Monoclinic TaPt7Si8 from first principles

TaPt7Si8 was built from TiPt7Si8 (Pm; itself made from PtSi by substitution) by replacing Ti by Ta.

r2SCAN: meta-GGA DFT (VASP), gave the structure
MACE-MPA-0: machine-learned potential, relaxed for itself

Computing times, on virtual CPUs of a shared Intel Xeon server
Method | k-points | One run
r2SCAN (VASP) | 4×9×4 | 2.8 min on 8 CPUs
SCAN (VASP) | 4×9×4 | 4.7 min on 4 CPUs
MACE-MPA-0 | n/a | under 1 s on 1 CPU
One run is the wall time to compute the 16-atom cell from scratch, at fixed geometry with those k-points, plus any analysis of its bands, orbitals and charges, which differs between methods.

The density of states is a broadened average over interpolated bands, and can be 20% or more from the value at the Fermi level itself.

Monoclinic, Pm (No. 6), with a = 8.257 Å, b = 3.573 Å, c = 8.307 Å, β = 95.2°
Si 1a (0.304, 0, 0.373), 1b (0.698, 1/2, 0.621), 1a (0.879, 0, 0.296), 1b (0.120, 1/2, 0.709), 1a (0.804, 0, 0.879), 1b (0.206, 1/2, 0.131), 1a (0.379, 0, 0.799), 1b (0.621, 1/2, 0.195)
Ta 1b (0.087, 1/2, 0.407)
Pt 1a (0.891, 0, 0.603), 1a (0.102, 0, 0.907), 1b (0.898, 1/2, 0.094), 1a (0.411, 0, 0.089), 1b (0.600, 1/2, 0.900), 1a (0.598, 0, 0.394), 1b (0.404, 1/2, 0.604)

Formation energy (eV/atom): r2SCAN gives −0.633, MACE-MPA-0 gives −0.632
Volume per atom (Å³): r2SCAN gives 15.25, MACE-MPA-0 gives 15.38
Bulk modulus (GPa): MACE-MPA-0 gives 190
Density of states within 0.4 eV of E_F (states/eV per atom): r2SCAN gives 0.29

It has no band gap in r2SCAN, and the states at the Fermi level are mainly Pt d and Ta d.

At 0 K, MACE-MPA-0 finds no imaginary vibration in a supercell of 32 atoms.